Relaxed structures: GeSiN2O

In GeSiN2O, one O atom in 6 was replaced by H, F or Br. All runs used one cell of 30 atoms, in which the atoms and the lattice relaxed.

GeSiN2O (Cc), relaxed in PBEsol (GPAW):
{"group": "Cc", "cell": {"a": 9.175, "b": 5.668, "c": 5.005, "beta": 90.78}, "sites": [["Ge", "4a", 0.1773, 0.1578, 0.7235], ["N", "4a", 0.212, 0.1378, 0.3643], ["N", "4a", 0.2901, 0.3846, 0.8905], ["O", "4a", 0.494, 0.2675, 0.2999], ["Si", "4a", 0.3265, 0.3502, 0.2292]]}

H substituting for O in GeSiN2O (Cc), 1 in 6, spin-polarized, relaxed in PBEsol (GPAW):
30
Lattice="5.3841 -0.0156 5.0021 -2.5328 4.898 5.0021 -3.0213 -4.8076 5.0169" pbc="T T T"
N 1.963 -0.464 3.049
N -1.343 1.747 3.189
O -0.662 -1.072 3.581
Si -1.641 3.345 3.839
Si 0.875 -1.56 3.863
Ge -1.915 0.147 3.921
Ge 3.535 0.074 3.854
N 1.314 -1.61 5.544
N -1.388 3.415 5.547
N 3.395 0.32 5.674
N -2.2 0.448 5.691
O -2.239 -3.592 6.115
H 0.824 0.894 6.088
Si 1.883 -0.198 6.359
Ge -0.995 1.735 6.363
N -3.533 -0.414 8.048
N 1.963 -0.489 8.057
N 1.068 -3.12 8.174
N -1.466 1.77 8.171
O 2.213 3.745 8.394
O -0.718 -1.055 8.522
Si 0.817 -1.536 8.859
Ge -1.989 0.159 8.874
N 1.181 -1.549 10.557
N -2.238 0.405 10.681
O 0.581 1.11 11.033
Ge 1.447 -3.16 11.417
Si 1.669 -0.075 11.363
Si -3.79 0.011 11.375
Ge -1.077 1.651 11.386

F substituting for O in GeSiN2O (Cc), 1 in 6, spin-polarized, relaxed in PBEsol (GPAW):
30
Lattice="5.4066 0.0169 4.9493 -2.6075 4.8936 5.0497 -3.1062 -4.7433 5.0095" pbc="T T T"
N 1.969 -0.47 3.045
N -1.402 1.748 3.199
O -0.722 -1.004 3.622
Ge 3.561 0.061 3.835
Si 0.819 -1.497 3.867
Si -1.699 3.336 3.863
Ge -2.007 0.181 3.955
N 1.265 -1.548 5.544
N -1.456 3.419 5.576
N 3.525 0.212 5.677
N -2.369 0.508 5.702
F 1.131 1.109 5.76
O -2.301 -3.507 6.145
Si 1.965 -0.189 6.312
Ge -1.159 1.752 6.439
N 1.894 -0.411 8.01
N -3.658 -0.378 8.071
N 0.975 -3.05 8.15
N -1.667 1.826 8.228
O 2.183 3.778 8.351
O -0.804 -0.951 8.508
Si 0.728 -1.459 8.817
Ge -2.125 0.194 8.913
N 1.088 -1.493 10.516
N -2.385 0.452 10.715
O 0.43 1.155 11.038
Si 1.543 -0.016 11.335
Ge 1.389 -3.101 11.382
Si -3.939 0.072 11.411
Ge -1.223 1.696 11.417

Br substituting for O in GeSiN2O (Cc), 1 in 6, relaxed in PBEsol (GPAW):
30
Lattice="5.4681 0.0236 4.9449 -2.644 4.8851 5.0613 -3.1572 -4.7387 5.0188" pbc="T T T"
N 2.016 -0.525 3.041
N -1.471 1.726 3.197
O -0.706 -0.955 3.68
Ge 3.606 0.022 3.836
Si 0.823 -1.493 3.878
Si -1.732 3.319 3.875
Ge -2.053 0.167 3.985
Br 1.29 1.764 5.539
N 1.281 -1.552 5.556
N -1.51 3.403 5.588
N 3.66 0.079 5.699
N -2.484 0.504 5.71
O -2.341 -3.512 6.22
Si 2.076 -0.254 6.332
Ge -1.234 1.712 6.46
N 1.944 -0.478 8.019
N -3.709 -0.424 8.087
N 0.919 -3.065 8.158
N -1.766 1.827 8.245
O 2.232 3.8 8.318
O -0.777 -0.854 8.507
Si 0.714 -1.471 8.828
Ge -2.188 0.19 8.924
N 1.089 -1.53 10.523
N -2.466 0.44 10.727
O 0.364 1.103 11.084
Ge 1.392 -3.142 11.401
Si -4.019 0.044 11.435
Si 1.512 -0.045 11.351
Ge -1.287 1.663 11.443
